Relaxed structures: Ga4GeO8

In Ga4GeO8, every Ga atom was replaced by Al, Sc or In. Each began in the structure of Ga4GeO8, and the atoms and the lattice relaxed within its symmetry.

Al4GeO8 (C2/m), relaxed in LDA (CP2K):
{"group": "C2/m", "cell": {"a": 11.612, "b": 2.893, "c": 9.068, "beta": 124.61}, "sites": [["Al", "4i", 0.0382, 0.5, 0.715], ["Al", "4i", 0.2398, 0, 0.6352], ["Ge", "2a", 0, 0, 0], ["O", "4i", 0.0626, 0.5, 0.9244], ["O", "4i", 0.1072, 0, 0.6899], ["O", "4i", 0.1447, 0.5, 0.4604], ["O", "4i", 0.1646, 0, 0.221]]}

Sc4GeO8 (C2/m), relaxed in r2SCAN (VASP):
{"group": "C2/m", "cell": {"a": 12.225, "b": 3.102, "c": 9.922, "beta": 123.85}, "sites": [["Ge", "2a", 0, 0, 0], ["O", "4i", 0.0952, 0.5, 0.9877], ["O", "4i", 0.104, 0, 0.2275], ["O", "4i", 0.1191, 0, 0.7199], ["O", "4i", 0.149, 0.5, 0.4827], ["Sc", "4i", 0.0304, 0.5, 0.744], ["Sc", "4i", 0.24, 0, 0.6409]]}

Sc4GeO8 (C2/m), relaxed in LDA (CP2K):
{"group": "C2/m", "cell": {"a": 12.075, "b": 3.062, "c": 9.712, "beta": 124.21}, "sites": [["Ge", "2a", 0, 0, 0], ["O", "4i", 0.0982, 0.5, 0.9922], ["O", "4i", 0.1016, 0, 0.2294], ["O", "4i", 0.1193, 0, 0.72], ["O", "4i", 0.15, 0.5, 0.4841], ["Sc", "4i", 0.0308, 0.5, 0.7438], ["Sc", "4i", 0.2415, 0, 0.6432]]}

In4GeO8 (C2/m), unstable to distortion according to a learned potential, relaxed in r2SCAN (VASP):
{"group": "C2/m", "cell": {"a": 12.952, "b": 3.239, "c": 10.203, "beta": 126.04}, "sites": [["Ge", "2a", 0, 0, 0], ["In", "4i", 0.0414, 0.5, 0.7416], ["In", "4i", 0.2441, 0, 0.6421], ["O", "4i", 0.0783, 0.5, 0.9679], ["O", "4i", 0.1244, 0, 0.2183], ["O", "4i", 0.1245, 0, 0.7174], ["O", "4i", 0.1458, 0.5, 0.4695]]}

In4GeO8 (C2/m), unstable to distortion according to a learned potential, relaxed in LDA (CP2K):
{"group": "C2/m", "cell": {"a": 12.77, "b": 3.214, "c": 10.124, "beta": 126.12}, "sites": [["Ge", "2a", 0, 0, 0], ["In", "4i", 0.042, 0.5, 0.7454], ["In", "4i", 0.2442, 0, 0.6422], ["O", "4i", 0.0831, 0.5, 0.9752], ["O", "4i", 0.1184, 0, 0.2202], ["O", "4i", 0.1272, 0, 0.7221], ["O", "4i", 0.1457, 0.5, 0.4705]]}

Sc4GeO8 (C2/m), held on the lattice of Ga4GeO8, relaxed in r2SCAN (VASP):
{"group": "C2/m", "cell": {"a": 12.253, "b": 3.011, "c": 9.419, "beta": 125.12}, "sites": [["Ge", "2a", 0, 0, 0], ["O", "4i", 0.0925, 0, 0.2333], ["O", "4i", 0.106, 0.5, 0.0103], ["O", "4i", 0.1261, 0, 0.7295], ["O", "4i", 0.1506, 0.5, 0.4932], ["Sc", "4i", 0.032, 0.5, 0.7409], ["Sc", "4i", 0.2498, 0.5, 0.3412]]}

Sc4GeO8 (C2/m), held on the lattice of Ga4GeO8, relaxed in LDA (CP2K):
{"group": "C2/m", "cell": {"a": 12.154, "b": 3.0, "c": 9.357, "beta": 125.25}, "sites": [["Ge", "2a", 0, 0, 0], ["O", "4i", 0.0926, 0, 0.2334], ["O", "4i", 0.1062, 0.5, 0.0101], ["O", "4i", 0.1239, 0, 0.7264], ["O", "4i", 0.1518, 0.5, 0.4925], ["Sc", "4i", 0.0316, 0.5, 0.7409], ["Sc", "4i", 0.2497, 0, 0.6578]]}
